InGaAlP3 (Cc)

This crystal was derived from InGaAlP3 (Cm; itself made from AlP by substitution) by rearranging the Al and In atoms into a pattern of space group Cc.

The geometry is from PBE (VASP, 450 eV cutoff) under symmetry constraints. Single-point runs followed with the hybrid HSE06@PBE (GPAW). Values from the machine-learned potential PET-OMAD-S+D3(BJ) follow a separate relaxation.

Computing times, on virtual CPUs of a shared server
Method | k-points | One run
PBE (VASP) | 4×4×4 | not given
r2SCAN (GPAW) | 4×4×4 | 9.7 min on 4 CPUs
HSE06@PBE (GPAW) | 2×2×2 | 79 s on 2 CPUs
PET-OMAD-S+D3(BJ) | n/a | under 1 s on 1 CPU
One run is the wall time to compute the 12-atom cell from scratch, at fixed geometry with those k-points, plus any analysis of its bands, orbitals and charges, which differs between methods.

The formation energy's elemental references include orthorhombic P.

{"space_group": "Cc (No. 9)", "abc_angstrom": [6.916, 11.994, 6.913], "angles": [90, 109.42, 90], "sites": [["Al", "4a", 0.2484, 0.417, 0.0035], ["In", "4a", 0.2484, 0.086, 0.0033], ["P", "4a", 0.3858, 0.0931, 0.3936], ["P", "4a", 0.3551, 0.4187, 0.3703], ["P", "4a", 0.3806, 0.7394, 0.373], ["Ga", "4a", 0.2492, 0.7461, 0.0036]]}

Al has 4 P at 2.37 to 2.39 Å; In has 4 P at 2.55 to 2.57 Å; Ga has 4 P at 2.38 to 2.41 Å.

At 0 K, PET-OMAD-S+D3(BJ) finds no imaginary vibration at the zone centre.

Property | Method and value
Band gap (eV) | PBE gives 1.56, HSE06@PBE gives 2.34
Formation energy (eV/atom) | PBE gives −0.419, PET-OMAD-S+D3(BJ) gives −0.340
Volume per atom (Å³) | PBE gives 22.54, PET-OMAD-S+D3(BJ) gives 21.25
Bulk modulus (GPa) | PET-OMAD-S+D3(BJ) gives 80
Harmonic-mean electron mass (m_e) | PBE gives 0.121
Harmonic-mean hole mass (m_e) | PBE gives 0.24

In PBE the gap is direct in this ordered cell; the valence edge is mainly P p; the conduction edge is mainly P s and Ga s.